Trigonal Ni2Te3 from first principles

This crystal was modelled from Ti2Se3 (R-3) by replacing Ti by Ni, then replacing Se by Te.

Method
The geometry is from r2SCAN (our DFT code, 500 eV cutoff) under symmetry constraints. Single-point runs followed with the hybrid HSE06 (our DFT code). Values from PBEsol (our DFT code) and the machine-learned potential MACE-MPA-0 follow a separate relaxation.

Computing times, on virtual CPUs of a shared AMD EPYC server
Method | k-points | One run
r2SCAN (our DFT code) | 6×6×6 | 75 s on 1 CPU
r2SCAN (VASP) | 6×6×6 | not given
PBEsol (our DFT code) | 6×6×6 | 58 s on 1 CPU
r2SCAN+rVV10 (our DFT code) | 6×6×6 | 78 s on 2 CPUs
HSE06 (our DFT code) | 6×6×6 | 61 s on 8 CPUs
MACE-MPA-0 | n/a | under 1 s on 1 CPU
PBEsol+DMFT (w2dynamics) | 6×6×6 | not given
One run is the wall time to compute the 10-atom cell from scratch, at fixed geometry with those k-points, plus any analysis of its bands, orbitals and charges, which differs between methods. DMFT's k-points and times are for primitive cells, which can have fewer atoms, and one run covers its bands and all the iterations of its loop.

The properties listed below are for a state with no moment on Ni. HSE06 tends to make a metal's bands too wide and its moments too large, so a GGA is often nearer to measurement. The density of states is a broadened average over interpolated bands, and can be 20% or more from the value at the Fermi level itself.

Structure
Trigonal, R-3 (No. 148, hexagonal axes), with a = 6.755 Å, c = 16.191 Å
Ni 3a (0, 0, 0), 3b (0, 0, 1/2), 6c (0, 0, 0.1675)
Te 18f (0.0006, 0.3353, 0.0860)

Properties
Property | Method and value
Formation energy (eV/atom) | r2SCAN gives −0.205, PBEsol gives −0.253, MACE-MPA-0 gives −0.245
Volume per atom (Å³) | r2SCAN gives 21.33, PBEsol gives 20.36, MACE-MPA-0 gives 21.62
Bulk modulus (GPa) | PBEsol gives 82, MACE-MPA-0 gives 62
Density of states at E_F (states/eV per atom) | r2SCAN gives 0.54, HSE06 gives 0.43, PBEsol gives 0.55
Shear modulus (GPa) | PBEsol gives 35, MACE-MPA-0 gives 29
Debye temperature from elasticity (K) | PBEsol gives 251, MACE-MPA-0 gives 230
Highest phonon at Γ (cm⁻¹) | PBEsol gives 212, MACE-MPA-0 gives 183

It has no band gap in r2SCAN, and the states at the Fermi level are mainly Te p and Ni d. It has none in HSE06 either. Local-orbital PBEsol in the program SIESTA disagrees on the formation energy, giving −0.064 eV/atom. Dynamical mean-field theory (PBEsol+DMFT in w2dynamics; U = 8.5 eV and J = 0.93 eV on Ni d; a static U of 2 eV on Te p) describes the paramagnet at 600 K. Such results depend on U and J, and some true Mott insulators stay metals. The paramagnet is a Fermi liquid. It has a mass enhancement of 1.2 and no large unscreened d moment.

Stability
At 0 K, PBEsol finds no imaginary vibration at the zone centre.